Relaxed structures: AgInO2

In AgInO2, one In atom in 8 was replaced by Ge, Sn or Pb. All runs used one cell of 32 atoms, in which the atoms and the lattice relaxed.

Ge substituting for In in AgInO2 (P63/mmc), 1 in 8, relaxed in PBE (VASP):
{"group": "P-3m1", "cell": {"a": 6.611, "c": 12.768}, "sites": [["Ag", "2d", "1/3", "2/3", 0.7508], ["Ag", "6i", 0.1587, 0.3174, 0.2484], ["Ge", "1a", 0, 0, 0], ["In", "1b", 0, 0, 0.5], ["In", "3e", 0, 0.5, 0], ["In", "3f", 0, 0.5, 0.5], ["O", "2d", "1/3", "2/3", 0.5862], ["O", "2d", "1/3", "2/3", 0.9181], ["O", "6i", 0.1498, 0.2995, 0.0812], ["O", "6i", 0.1667, 0.3334, 0.4132]]}

Sn substituting for In in AgInO2 (P63/mmc), 1 in 8, relaxed in PBE (VASP):
{"group": "P-3m1", "cell": {"a": 6.68, "c": 12.807}, "sites": [["Ag", "2d", "1/3", "2/3", 0.7503], ["Ag", "6i", 0.1632, 0.3264, 0.251], ["In", "1b", 0, 0, 0.5], ["In", "3e", 0, 0.5, 0], ["In", "3f", 0, 0.5, 0.5], ["O", "2d", "1/3", "2/3", 0.5855], ["O", "2d", "1/3", "2/3", 0.9172], ["O", "6i", 0.16, 0.32, 0.0844], ["O", "6i", 0.1667, 0.3334, 0.415], ["Sn", "1a", 0, 0, 0]]}

Pb substituting for In in AgInO2 (P63/mmc), 1 in 8, relaxed in PBE (VASP):
{"group": "P-3m1", "cell": {"a": 6.734, "c": 12.79}, "sites": [["Ag", "2d", "1/3", "2/3", 0.7497], ["Ag", "6i", 0.1727, 0.3453, 0.2524], ["In", "1b", 0, 0, 0.5], ["In", "3e", 0, 0.5, 0], ["In", "3f", 0, 0.5, 0.5], ["O", "2d", "1/3", "2/3", 0.5849], ["O", "2d", "1/3", "2/3", 0.9152], ["O", "6i", 0.1669, 0.3337, 0.4163], ["O", "6i", 0.1717, 0.3433, 0.0876], ["Pb", "1a", 0, 0, 0]]}
